Relaxed structures: W2Mo

In W2Mo, every Mo atom was replaced by Ru or Ta. Each began in the structure of W2Mo, and the atoms and the lattice relaxed within its symmetry.

W2Mo (P-3m1), relaxed in r2SCAN (VASP):
{"group": "P-3m1", "cell": {"a": 4.48, "c": 2.742}, "sites": [["Mo", "1b", 0, 0, 0.5], ["W", "2d", "1/3", "2/3", 0.8311]]}

W2Ru (P-3m1), relaxed in PBE (VASP):
{"group": "P-3m1", "cell": {"a": 4.423, "c": 2.753}, "sites": [["Ru", "1b", 0, 0, 0.5], ["W", "2d", "1/3", "2/3", 0.8542]]}

W2Ru (P-3m1), relaxed in r2SCAN (VASP):
{"group": "P-3m1", "cell": {"a": 4.402, "c": 2.743}, "sites": [["Ru", "1b", 0, 0, 0.5], ["W", "2d", "1/3", "2/3", 0.8543]]}

W2Ta (P-3m1), relaxed in r2SCAN (VASP):
{"group": "P-3m1", "cell": {"a": 4.532, "c": 2.786}, "sites": [["Ta", "1b", 0, 0, 0.5], ["W", "2d", "1/3", "2/3", 0.8413]]}

W2Ta (P-3m1), held on the lattice of W2Mo, relaxed in PBE (VASP):
{"group": "P-3m1", "cell": {"a": 4.495, "c": 2.752}, "sites": [["Ta", "1b", 0, 0, 0.5], ["W", "2d", "1/3", "2/3", 0.8401]]}

W2Ta (P-3m1), held on the lattice of W2Mo, relaxed in r2SCAN (VASP):
{"group": "P-3m1", "cell": {"a": 4.48, "c": 2.742}, "sites": [["Ta", "1b", 0, 0, 0.5], ["W", "2d", "1/3", "2/3", 0.8406]]}
